Relaxed structures: ZrTiSi4

Shear strain was applied to ZrTiSi4 between [100] and [010]. The strain is the decrease of the right angle between them, in hundredths of a radian. Indices refer to the conventional cell of the ordered crystal (F222). Only the atoms relaxed in the strained cells.

ZrTiSi4 (F222), +1.5% shear strain between [100] and [010], relaxed in PBEsol (Quantum ESPRESSO):
{"group": "C2", "cell": {"a": 4.922, "b": 8.727, "c": 4.845, "beta": 119.66}, "sites": [["Si", "4c", 0.1573, 0.25, 0.8152], ["Si", "4c", 0.1593, 0.0001, 0.322], ["Ti", "2b", 0, 0.7493, 0.5], ["Zr", "2a", 0, 0.5007, 0]]}

ZrTiSi4 (F222), +3% shear strain between [100] and [010], relaxed in PBEsol (Quantum ESPRESSO):
{"group": "C2", "cell": {"a": 4.922, "b": 8.727, "c": 4.813, "beta": 119.02}, "sites": [["Si", "4c", 0.1569, 0.2499, 0.815], ["Si", "4c", 0.1575, 0.0002, 0.3218], ["Ti", "2b", 0, 0.7485, 0.5], ["Zr", "2a", 0, 0.5013, 0]]}

ZrTiSi4 (F222), +4.5% shear strain between [100] and [010], relaxed in PBEsol (Quantum ESPRESSO):
{"group": "C2", "cell": {"a": 4.923, "b": 8.727, "c": 4.781, "beta": 118.37}, "sites": [["Si", "4c", 0.1557, 0.0003, 0.3214], ["Si", "4c", 0.1565, 0.2499, 0.8148], ["Ti", "2b", 0, 0.7478, 0.5], ["Zr", "2a", 0, 0.502, 0]]}
